Relaxed structures: YCuF6

In YCuF6, one Cu atom in 4 was replaced by Zn, Ag or Cd. All runs used one cell of 32 atoms, in which the atoms and the lattice relaxed.

YCuF6 (R-3), spin-polarized, relaxed in r2SCAN:
{"group": "R-3", "cell": {"a": 5.18, "c": 14.186}, "sites": [["Cu", "3b", 0, 0, 0.5], ["F", "18f", 0.0152, 0.3021, 0.5775], ["Y", "3a", 0, 0, 0]]}

YCuF6 (R-3), spin-polarized, relaxed in PBEsol:
{"group": "R-3", "cell": {"a": 5.305, "c": 14.065}, "sites": [["Cu", "3b", 0, 0, 0.5], ["F", "18f", 0.028, 0.3946, 0.2447], ["Y", "3a", 0, 0, 0]]}

YCuF6 (R-3), spin-polarized, relaxed in HISS (doubtful: it relaxed to a cell whose proportions differ from the given one's by over 8%):
{"group": "R-3", "cell": {"a": 5.561, "c": 13.954}, "sites": [["Cu", "3b", 0, 0, 0.5], ["F", "18f", 0.0269, 0.4466, 0.2438], ["Y", "3a", 0, 0, 0]]}

Zn substituting for Cu in YCuF6 (R-3), 1 in 4, spin-polarized, relaxed in r2SCAN:
{"group": "R-3", "cell": {"a": 10.384, "c": 14.236}, "sites": [["Cu", "9d", 0, 0.5, 0.5], ["F", "18f", 0.0057, 0.8531, 0.4207], ["F", "18f", 0.0091, 0.3571, 0.4232], ["F", "18f", 0.0154, 0.8246, 0.756], ["F", "18f", 0.0247, 0.1823, 0.911], ["Y", "3a", 0, 0, 0], ["Y", "9e", 0, 0.5, 0], ["Zn", "3b", 0, 0, 0.5]]}

Zn substituting for Cu in YCuF6 (R-3), 1 in 4, spin-polarized, relaxed in PBEsol:
{"group": "R-3", "cell": {"a": 10.664, "c": 14.109}, "sites": [["Cu", "9d", 0, 0.5, 0.5], ["F", "18f", 0.0132, 0.3145, 0.7569], ["F", "18f", 0.0152, 0.8156, 0.7553], ["F", "18f", 0.0175, 0.8615, 0.4197], ["F", "18f", 0.0335, 0.1807, 0.9117], ["Y", "3a", 0, 0, 0], ["Y", "9e", 0, 0.5, 0], ["Zn", "3b", 0, 0, 0.5]]}

Zn substituting for Cu in YCuF6 (R-3), 1 in 4, spin-polarized, relaxed in HISS (doubtful: it relaxed to a cell whose proportions differ from the given one's by over 8%):
{"group": "R-3", "cell": {"a": 11.174, "c": 14.001}, "sites": [["Cu", "9d", 0, 0.5, 0.5], ["F", "18f", 0.0106, 0.286, 0.7591], ["F", "18f", 0.0157, 0.7885, 0.7542], ["F", "18f", 0.0394, 0.8839, 0.4208], ["F", "18f", 0.0628, 0.1801, 0.9106], ["Y", "3a", 0, 0, 0], ["Y", "9e", 0, 0.5, 0], ["Zn", "3b", 0, 0, 0.5]]}

Ag substituting for Cu in YCuF6 (R-3), 1 in 4, spin-polarized, relaxed in r2SCAN:
{"group": "R-3", "cell": {"a": 10.401, "c": 14.424}, "sites": [["Ag", "3b", 0, 0, 0.5], ["Cu", "9d", 0, 0.5, 0.5], ["F", "18f", 0.0073, 0.1616, 0.5854], ["F", "18f", 0.0099, 0.3194, 0.7597], ["F", "18f", 0.0147, 0.8224, 0.7564], ["F", "18f", 0.0296, 0.1829, 0.9118], ["Y", "3a", 0, 0, 0], ["Y", "9e", 0, 0.5, 0]]}

Ag substituting for Cu in YCuF6 (R-3), 1 in 4, spin-polarized, relaxed in PBEsol:
{"group": "R-3", "cell": {"a": 10.702, "c": 14.246}, "sites": [["Ag", "3b", 0, 0, 0.5], ["Cu", "9d", 0, 0.5, 0.5], ["F", "18f", 0.0032, 0.8466, 0.4148], ["F", "18f", 0.008, 0.3093, 0.7598], ["F", "18f", 0.0148, 0.8129, 0.7543], ["F", "18f", 0.0391, 0.1811, 0.9122], ["Y", "3a", 0, 0, 0], ["Y", "9e", 0, 0.5, 0]]}

Cd substituting for Cu in YCuF6 (R-3), 1 in 4, spin-polarized, relaxed in r2SCAN:
{"group": "R-3", "cell": {"a": 10.421, "c": 14.524}, "sites": [["Cd", "3b", 0, 0, 0.5], ["Cu", "9d", 0, 0.5, 0.5], ["F", "18f", 0.008, 0.317, 0.7612], ["F", "18f", 0.0098, 0.1651, 0.5884], ["F", "18f", 0.0146, 0.821, 0.7566], ["F", "18f", 0.0322, 0.1832, 0.9121], ["Y", "3a", 0, 0, 0], ["Y", "9e", 0, 0.5, 0]]}

Cd substituting for Cu in YCuF6 (R-3), 1 in 4, spin-polarized, relaxed in PBEsol:
{"group": "R-3", "cell": {"a": 10.69, "c": 14.368}, "sites": [["Cd", "3b", 0, 0, 0.5], ["Cu", "9d", 0, 0.5, 0.5], ["F", "18f", 0.0012, 0.8419, 0.4115], ["F", "18f", 0.0061, 0.3083, 0.7619], ["F", "18f", 0.0159, 0.8136, 0.7547], ["F", "18f", 0.0415, 0.1815, 0.9125], ["Y", "3a", 0, 0, 0], ["Y", "9e", 0, 0.5, 0]]}

Cd substituting for Cu in YCuF6 (R-3), 1 in 4, spin-polarized, relaxed in HISS (doubtful: it relaxed to a cell whose proportions differ from the given one's by over 8%):
{"group": "R-3", "cell": {"a": 11.224, "c": 14.137}, "sites": [["Cd", "3b", 0, 0, 0.5], ["Cu", "9d", 0, 0.5, 0.5], ["F", "18f", 0.0016, 0.2779, 0.7675], ["F", "18f", 0.0203, 0.8604, 0.4142], ["F", "18f", 0.0214, 0.789, 0.7488], ["F", "18f", 0.0771, 0.1805, 0.9113], ["Y", "3a", 0, 0, 0], ["Y", "9e", 0, 0.5, 0]]}
